Relaxed structures: BiSb3Te6

One point defect at a time was put into a sheet of BiSb3Te6: Te vacancy (site 1 of 6); Te vacancy (site 4 of 6). The perfect cell has 20 atoms. Its lattice was held, and the atoms relaxed.

A neutral Te vacancy (site 1 of 6) in a sheet of BiSb3Te6, 20-atom cell, relaxed in PBEsol (VASP):
19
Lattice="8.5229 0 0 -4.2614 7.3924 0 0 0 20.4074" pbc="T T F"
Te 0 2.544 6.532
Te 4.261 2.46 6.528
Te -2.081 6.171 6.52
Te 2.081 6.171 6.52
Sb 4.261 4.908 8.123
Sb 2.082 1.223 8.179
Sb 6.441 1.223 8.179
Sb 0 4.964 8.314
Te 4.261 0.085 10.137
Te 2.163 3.692 10.14
Te 6.36 3.692 10.14
Te 4.261 7.368 10.257
Sb 0 2.409 11.987
Bi -1.898 6.08 12.188
Bi 1.898 6.08 12.188
Sb 4.261 2.518 12.275
Te 2.1 1.271 13.813
Te 6.423 1.271 13.813
Te 4.261 4.933 13.867

A neutral Te vacancy (site 4 of 6) in a sheet of BiSb3Te6, 20-atom cell, relaxed in PBEsol (VASP):
19
Lattice="8.5229 0 0 -4.2614 7.3924 0 0 0 20.4074" pbc="T T F"
Te 0 2.458 6.508
Te -2.166 6.118 6.57
Te 2.166 6.118 6.57
Te 4.261 2.492 6.716
Sb 2.097 1.17 8.188
Sb 6.426 1.17 8.188
Sb 0 4.911 8.252
Sb 4.261 5.14 8.481
Te 4.261 0.004 10.135
Te 2.14 3.657 10.169
Te 6.383 3.657 10.169
Bi -2.283 6.192 12
Bi 2.283 6.192 12
Sb 0 2.438 12.168
Sb 4.261 2.457 12.152
Te 0 4.922 13.661
Te 2.117 1.278 13.853
Te 6.406 1.278 13.853
Te 4.261 4.853 13.875
